Relaxed structures: La2Ru2Zn

In La2Ru2Zn, every La atom was replaced by Y or Ce. Each began in the structure of La2Ru2Zn, and the atoms and the lattice relaxed within its symmetry.

La2Ru2Zn (Immm), relaxed in r2SCAN-L (VASP):
{"group": "Immm", "cell": {"a": 4.274, "b": 5.989, "c": 8.494}, "sites": [["La", "4i", 0, 0, 0.2937], ["Ru", "4g", 0, 0.2597, 0], ["Zn", "2b", 0, 0.5, 0.5]]}

La2Ru2Zn (Immm), relaxed in HSE06 (our DFT code):
{"group": "Immm", "cell": {"a": 4.097, "b": 6.143, "c": 8.47}, "sites": [["La", "4i", 0, 0, 0.2968], ["Ru", "4g", 0, 0.2535, 0], ["Zn", "2b", 0, 0.5, 0.5]]}

La2Ru2Zn (Immm), relaxed in WC (SIESTA):
{"group": "Immm", "cell": {"a": 4.205, "b": 5.902, "c": 8.424}, "sites": [["La", "4i", 0, 0, 0.2944], ["Ru", "4g", 0, 0.2596, 0], ["Zn", "2b", 0, 0.5, 0.5]]}

Y2Ru2Zn (Immm), relaxed in PBEsol (our DFT code):
{"group": "Immm", "cell": {"a": 4.253, "b": 5.493, "c": 8.262}, "sites": [["Ru", "4g", 0, 0.2743, 0], ["Y", "4i", 0, 0, 0.295], ["Zn", "2b", 0, 0.5, 0.5]]}

Y2Ru2Zn (Immm), relaxed in WC (SIESTA):
{"group": "Immm", "cell": {"a": 4.262, "b": 5.526, "c": 8.243}, "sites": [["Ru", "4g", 0, 0.2744, 0], ["Y", "4i", 0, 0, 0.2945], ["Zn", "2b", 0, 0.5, 0.5]]}

Ce2Ru2Zn (Immm), unstable to distortion according to a learned potential, relaxed in PBEsol (our DFT code):
{"group": "Immm", "cell": {"a": 4.358, "b": 5.765, "c": 7.578}, "sites": [["Ce", "4i", 0, 0, 0.305], ["Ru", "4g", 0, 0.2463, 0], ["Zn", "2b", 0, 0.5, 0.5]]}

Ce2Ru2Zn (Immm), unstable to distortion according to a learned potential, relaxed in r2SCAN-L (VASP):
{"group": "Immm", "cell": {"a": 4.401, "b": 5.876, "c": 7.747}, "sites": [["Ce", "4i", 0, 0, 0.303], ["Ru", "4g", 0, 0.246, 0], ["Zn", "2b", 0, 0.5, 0.5]]}

Ce2Ru2Zn (Immm), unstable to distortion according to a learned potential, relaxed in HSE06 (our DFT code):
{"group": "Immm", "cell": {"a": 4.456, "b": 5.818, "c": 7.486}, "sites": [["Ce", "4i", 0, 0, 0.302], ["Ru", "4g", 0, 0.2415, 0], ["Zn", "2b", 0, 0.5, 0.5]]}

Ce2Ru2Zn (Immm), held on the lattice of La2Ru2Zn, relaxed in r2SCAN (our DFT code):
{"group": "Immm", "cell": {"a": 4.231, "b": 5.984, "c": 8.442}, "sites": [["Ce", "4i", 0, 0, 0.2993], ["Ru", "4g", 0, 0.2547, 0], ["Zn", "2b", 0, 0.5, 0.5]]}

Ce2Ru2Zn (Immm), held on the lattice of La2Ru2Zn, relaxed in PBEsol (our DFT code):
{"group": "Immm", "cell": {"a": 4.202, "b": 5.892, "c": 8.343}, "sites": [["Ce", "4i", 0, 0, 0.2971], ["Ru", "4g", 0, 0.2565, 0], ["Zn", "2b", 0, 0.5, 0.5]]}
